Computed properties of Cu2CdHfSe4 (Aem2)

Cu2CdHfSe4 was built from Cu2CdSnSe4 (I-42m) by replacing Sn by Hf, then rearranging the Cu and Hf atoms into a pattern of space group Aem2.

Method
Structure relaxed by r2SCAN in the program VASP. Also run on that structure: G0W0@r2SCAN (VASP). Relaxed separately: PBEsol (GPAW).

Computing times, on virtual CPUs of a shared Intel Xeon server
Method | k-points | One run
r2SCAN (VASP) | 4×4×3 | not given
r2SCAN (GPAW) | 4×4×3 | 11 min on 8 CPUs
PBEsol (GPAW) | 4×4×3 | 2.5 min on 4 CPUs
HSE06 (VASP) | 2×2×2 | not given
G0W0@r2SCAN (VASP) | 2×2×2 | not given
evGW0@r2SCAN (VASP) | 2×2×1 | not given
One run is the wall time to compute the 16-atom cell from scratch, at fixed geometry with those k-points, plus any analysis of its bands, orbitals and charges, which differs between methods.

The G0W0@r2SCAN gap is rough, as its basis and k-mesh aren't fully converged.

Properties
Method | Band gap (eV) | Formation energy (eV/atom) | Volume per atom (Å³) | Harmonic-mean hole mass (m_e)
r2SCAN | 0.34 | −0.661 | 24.46 | 0.28
G0W0@r2SCAN | 0.59 | n/a | n/a | n/a
PBEsol | 0.02 | −0.484 | 23.80 | n/a

In r2SCAN the valence edge is mainly Cu d and Se p. The self-consistent evGW0@r2SCAN in the program VASP gives a band gap of 0.64 eV. The hybrid HSE06 in the program VASP disagrees on the band gap, giving 0.95 eV.

Stability
At 0 K, the machine-learned potential SevenNet-0 finds no imaginary vibration at the zone centre. In r2SCAN another ordering, of space group Fmm2, lies 76 meV/atom lower.

Structure
The crystal is orthorhombic (Aem2). Its primitive cell in POSCAR format:
Cu2CdHfSe4
1.0
5.792 0 4.1644
5.792 0 -4.1644
0 8.1119 0
Cu Hf Se Cd
4 2 8 2
Direct
0.986 0.486 0.25
0.486 0.986 0.25
0.4996 0.4996 0.0043
0.9996 0.9996 0.4957
0.5069 0.0069 0.75
0.0069 0.5069 0.75
0.1406 0.6055 0.0078
0.6406 0.1055 0.4922
0.1396 0.1396 0.2815
0.6258 0.6258 0.7537
0.6055 0.1406 0.0078
0.1055 0.6406 0.4922
0.6396 0.6396 0.2185
0.1258 0.1258 0.7463
0.996 0.996 0.0456
0.496 0.496 0.4544